Crystal record: ZrGaZn2 (I4/mmm)

This crystal was modelled from ZrGaAl2 (I4/mmm) by replacing Al by Zn.

The geometry is from PBEsol (our DFT code, 420 eV cutoff) under symmetry constraints. Values from the hybrid HSE06 (our DFT code), the machine-learned potential PET-OMAD-S and r2SCAN (VASP) follow a separate relaxation.

Computing times, on virtual CPUs of a shared Intel Xeon server
Method | k-points | One run
PBEsol (our DFT code) | 10×10×10 | 67 s on 1 CPU
r2SCAN (VASP) | 10×10×10 | not given
r2SCAN-L (VASP) | 10×10×10 | not given
HSE06 (our DFT code) | 8×8×8 | 78 s on 4 CPUs
RPA@r2SCAN (VASP) | n/a | not given
PET-OMAD-S | n/a | under 1 s on 1 CPU
One run is the wall time to compute the 4-atom cell from scratch, at fixed geometry with those k-points, plus any analysis of its bands, orbitals and charges, which differs between methods. The RPA's time for a cell covers about twenty starts of its program, on the primitive cell and several k-meshes, which count as one run.

A machine-learned potential finds that this structure, once disturbed, distorts and gains at least 12 meV per atom. The Fermi velocity is from interpolated bands, which at times puts it 10 to 20% too low. HSE06 tends to make a metal's bands too wide and its moments too large, so a GGA is often nearer to measurement. The density of states is a broadened average over interpolated bands, and can be 20% or more from the value at the Fermi level itself.

Property | PBEsol | HSE06 | PET-OMAD-S | r2SCAN
Formation energy (eV/atom) | −0.251 | −0.230 | −0.254 | −0.238
Volume per atom (Å³) | 16.50 | 17.24 | 16.51 | 16.91
Bulk modulus (GPa) | 103 | 93 | 93 | n/a
Density of states at E_F (states/eV per atom) | 0.54 | 0.47 | n/a | 0.53
Shear modulus (GPa) | 40 | 39 | 26 | n/a
Debye temperature from elasticity (K) | 307 | 305 | 247 | n/a
Highest phonon at Γ (cm⁻¹) | 227 | 222 | 229 | n/a
Mean Fermi velocity (10⁵ m/s) | 5.6 | 6.5 | n/a | 5.8

It has no band gap in PBEsol. It has none in HSE06 either.

At 0 K, PBEsol finds no imaginary vibration at the zone centre, though PET-OMAD-S finds it unstable, with imaginary vibration in a supercell of 32 atoms (down to 45i cm⁻¹). The RPA's numerical error is about 5 meV per atom in a crystal with a clear gap and 15 in one without, or at times three times that, so it doesn't resolve smaller differences. In RPA@r2SCAN (VASP), at the PBEsol geometry and so with some strain energy, this crystal's formation energy from the elements is −0.234 eV/atom.

The crystal is tetragonal, I4/mmm (No. 139), with a = 3.960 Å, c = 8.415 Å. Its sites are Zn 4d (0, 1/2, 1/4); Ga 2b (0, 0, 1/2); Zr 2a (0, 0, 0).